Al5As4Sb (Imm2)

Al5As4Sb was derived from Ga5As4Sb (Imm2; itself made from GaAs by substitution) by replacing Ga by Al.

We optimised the atoms and lattice with plane-wave r2SCAN in our DFT code, keeping the symmetry. We then ran the hybrid HSE06 (VASP) on the result.

Computing times, on virtual CPUs of a shared AMD EPYC server
Method | k-points | One run
r2SCAN (our DFT code) | 6×6×6 | 2 min on 1 CPU
r2SCAN+D3(BJ)-ATM (our DFT code) | 6×6×6 | 60 s on 1 CPU
v2-sregTM (VASP) | 6×6×6 | not given
MN15 (VASP) | 3×3×3 | not given
HSE06 (VASP) | 3×3×3 | not given
One run is the wall time to compute the 10-atom cell from scratch, at fixed geometry with those k-points, plus any analysis of its bands, orbitals and charges, which differs between methods.

Spin-orbit coupling is left out of the properties listed below, though the crystal holds Sb. For the thermal conductivity, force constants were fitted to randomly displaced supercells, with k-meshes of their own, for the phonons' Boltzmann equation with three-phonon, four-phonon and isotope scattering. The crystal is perfect, ordered and at its 0 K volume, and conduction and scattering by electrons are left out. With r2SCAN or PBEsol, half of about 90 measured crystals came within a fifth and nine in ten within a factor of 2, not counting the softest and most anharmonic, for which no value is given. A random alloy can conduct several times less than an ordered one, and tens of times less if its masses differ widely. A learned potential lacks long-range dipole forces, and is typically 10 to 25% from DFT.

The crystal is orthorhombic, Imm2 (No. 44), with a = 4.086 Å, b = 20.441 Å, c = 5.768 Å. Its sites are Al 4d (0, 0.3928, 0.992), 2a (0, 0, 0.030), 4d (0, 0.2000, 0.993); As 4d (0, 0.1036, 0.251), 4d (0, 0.2969, 0.249); Sb 2b (0, 1/2, 0.249).

At 0 K, r2SCAN finds no imaginary vibration at the zone centre.

Property | Method and value
Band gap (eV) | r2SCAN gives 1.24, HSE06 gives 1.58
Formation energy (eV/atom) | r2SCAN gives −0.542
Volume per atom (Å³) | r2SCAN gives 24.09
Mean lattice thermal conductivity at 300 K (W/(m K)) | r2SCAN gives 46.6

In r2SCAN the gap is direct; the valence edge is mainly Sb p and As p; the conduction edge is mainly Al p and As s. MN15 typically makes a semiconductor's gap 1.1 eV too wide. The hybrid MN15 in the program VASP disagrees on the band gap, giving 2.83 eV. The machine-learned potential PET-OMAD-S disagrees on the formation energy, giving −0.355 eV/atom.